Crystal record: Sn2CO (R-3m)

This crystal was derived from Hf2CO (R-3m; itself made from TiN by substitution) by replacing Hf by Sn.

Structure relaxed by PBEsol in the program Quantum ESPRESSO. Relaxed separately: the machine-learned potential SevenNet-l3i5 and LDA (VASP).

Computing times, on virtual CPUs of a shared server
Method | k-points | One run
PBEsol (Quantum ESPRESSO) | 17×17×17 | 2.7 min on 8 CPUs
LDA (VASP) | 17×17×17 | not given
revTPSS (VASP) | 17×17×17 | not given
SevenNet-l3i5 | n/a | under 1 s on 1 CPU
One run is the wall time to compute the 4-atom cell from scratch, at fixed geometry with those k-points, plus any analysis of its bands, orbitals and charges, which differs between methods.

A machine-learned potential finds that this structure, once disturbed, distorts and gains at least 182 meV per atom. The density of states is a broadened average over interpolated bands, and can be 20% or more from the value at the Fermi level itself. The formation energy's elemental references include diamond-cubic C. The Fermi velocity is from interpolated bands, which at times puts it 10 to 20% too low.

The crystal is trigonal (R-3m). Its primitive cell in extended XYZ format, in Å:
4
Lattice="1.7279 2.9928 0 1.7279 -2.9928 0 0 1.9952 -5.5976" pbc="T T T"
C 0 0 0
O 1.728 0.998 -2.799
Sn 1.728 -0.998 -1.324
Sn 1.728 2.993 -4.274

Property | PBEsol | SevenNet-l3i5 | LDA
Formation energy (eV/atom) | 0.190 | 0.274 | 0.096
Volume per atom (Å³) | 14.47 | 15.00 | 14.17
Bulk modulus (GPa) | n/a | 111 | n/a
Density of states at E_F (states/eV per atom) | 0.39 | n/a | 0.38
Highest phonon at Γ (cm⁻¹) | n/a | 376 | n/a
Mean Fermi velocity (10⁵ m/s) | 6.2 | n/a | 6.2

It has no band gap in PBEsol, and the states at the Fermi level are mainly Sn s, Sn p and O p.

At 0 K, local-orbital PBE in the program CP2K finds it unstable, with imaginary vibration at the zone centre (down to 291i cm⁻¹). In PBEsol it is unstable against its elements.